Relaxed structures: NaBiTi2O6

In NaBiTi2O6, one O atom in 18 (3-fold site) was replaced by N or F. All runs used one cell of 30 atoms, in which the atoms and the lattice relaxed.

N substituting for O (3-fold site) in NaBiTi2O6 (C2/m), 1 in 18, spin-polarized, relaxed in PBE:
30
Lattice="3.2975 -2.7461 5.2697 -2.1409 5.4598 5.2572 -7.5541 -2.7295 5.2714" pbc="T T T"
O -2.899 -1.297 3.504
O -0.05 -0.259 4.326
Bi -2.175 0.083 5.253
O 1.144 -2.838 6.104
O -4.249 -0.224 6.231
O -1.415 -1.293 6.991
O -1.394 4.112 7.008
O -6.88 -1.361 7.179
O -1.477 1.42 7.152
Ti -0.079 -2.736 7.326
Ti -5.472 -0.022 7.449
Ti -0.026 2.719 7.386
Na -3.238 -2.552 7.805
Na -3.131 2.892 8.117
Ti -6.348 -2.767 8.419
Ti -0.933 -0.005 8.384
Ti -6.335 2.743 8.397
O -4.894 -4.074 8.658
O 0.475 -1.326 8.651
O -4.907 1.373 8.72
O 0.463 1.388 8.753
O -5.004 -1.342 8.856
O -2.16 -0.151 9.618
O -7.549 2.601 9.64
Bi -4.224 -5.449 10.521
Bi -4.229 0.05 10.602
O -6.372 -0.191 11.409
O -3.508 -1.392 12.288
N -3.639 1.355 12.311
Na -5.348 -2.646 13.099

F substituting for O (3-fold site) in NaBiTi2O6 (C2/m), 1 in 18, spin-polarized, relaxed in PBE:
30
Lattice="3.4081 -2.6575 5.4685 -2.0239 5.448 5.4217 -7.5852 -2.7446 5.2766" pbc="T T T"
O -2.844 -1.381 3.55
O -2.723 1.389 3.53
O 0.047 -0.023 4.376
Bi -1.983 0.012 5.459
O -4.172 0.038 6.267
O 1.341 -2.709 6.516
O -6.886 -1.305 7.037
O -1.327 4.134 7.166
O -1.257 -1.333 7.306
O -1.337 1.379 7.264
O -6.776 1.489 7.304
Ti -5.449 0.025 7.453
Ti 0.09 2.754 7.606
Ti 0.161 -2.601 7.778
Na -3.187 -2.57 7.996
Na -3.089 2.752 8.08
Ti -6.348 -2.709 8.375
Ti -0.776 0.082 8.638
O -4.944 -4.026 8.68
O -5.009 -1.34 8.712
Ti -6.18 2.616 8.743
O -4.852 1.292 8.881
O 0.549 1.459 9.001
O -1.982 0.036 9.861
O -7.392 2.543 9.985
Bi -4.149 -0.194 10.727
Bi -4.162 -5.348 10.756
O -6.261 -0.207 11.697
F -3.465 1.505 12.988
Na -5.226 -2.536 13.336
